Crystal record: Ga2AlAsN2 (C2221)

Ga2AlAsN2 was derived from Ga2AlP3 (I-4m2; itself made from GaP by substitution) by replacing 33.3% of the P by As in an ordered pattern, then replacing P by N.

r2SCAN: meta-GGA DFT (our DFT code), gave the structure
PBEsol: plane-wave DFT (our DFT code), relaxed for itself
PET-MAD-S 1.6: machine-learned potential, relaxed for itself

Computing times, on virtual CPUs of a shared Intel Xeon (Granite Rapids) server
Method | k-points | One run
r2SCAN (our DFT code) | 5×5×5 | 2.5 min on 1 CPU
PBEsol (our DFT code) | 5×5×5 | 2 min on 1 CPU
SCAN (VASP) | 5×5×5 | not given
PET-MAD-S 1.6 | n/a | under 1 s on 1 CPU
One run is the wall time to compute the 12-atom cell from scratch, at fixed geometry with those k-points, plus any analysis of its bands, orbitals and charges, which differs between methods.

The hardness isn't simulated, but is estimated as 0.151 times the shear modulus, by Teter's empirical rule. In tests on known covalent crystals, that was typically within 20% of the measured hardness, and at times 50% off. It leaves out the hardening of real samples by alloying, dopants and other defects.

The crystal is orthorhombic, C2221 (No. 20), with a = 4.885 Å, b = 14.295 Å, c = 4.907 Å. Its sites are Al 4a (0.827, 0, 0); N 4b (0, 0.2457, 1/4), 4b (0, 0.0857, 3/4); As 4b (0, 0.5868, 1/4); Ga 8c (0.271, 0.3225, 0.460). Al has 2 As at 2.37 and 2 N at 1.93 Å; Ga has 1 As at 2.34 and 3 N at 2.00 to 2.06 Å.

Band gap (eV): r2SCAN gives 1.34, PBEsol gives 0.90
Formation energy (eV/atom): r2SCAN gives −0.508, PBEsol gives −0.420, PET-MAD-S 1.6 gives −0.504
Volume per atom (Å³): r2SCAN gives 14.28, PBEsol gives 14.24, PET-MAD-S 1.6 gives 14.30
Mean static permittivity: r2SCAN gives 12.7
Bulk modulus (GPa): PBEsol gives 130, PET-MAD-S 1.6 gives 133
Vickers hardness estimate (GPa): PBEsol gives 10.5, PET-MAD-S 1.6 gives 11.5

In r2SCAN the gap is direct; the valence edge is mainly N p and As p.

At 0 K, r2SCAN finds no imaginary vibration at the zone centre.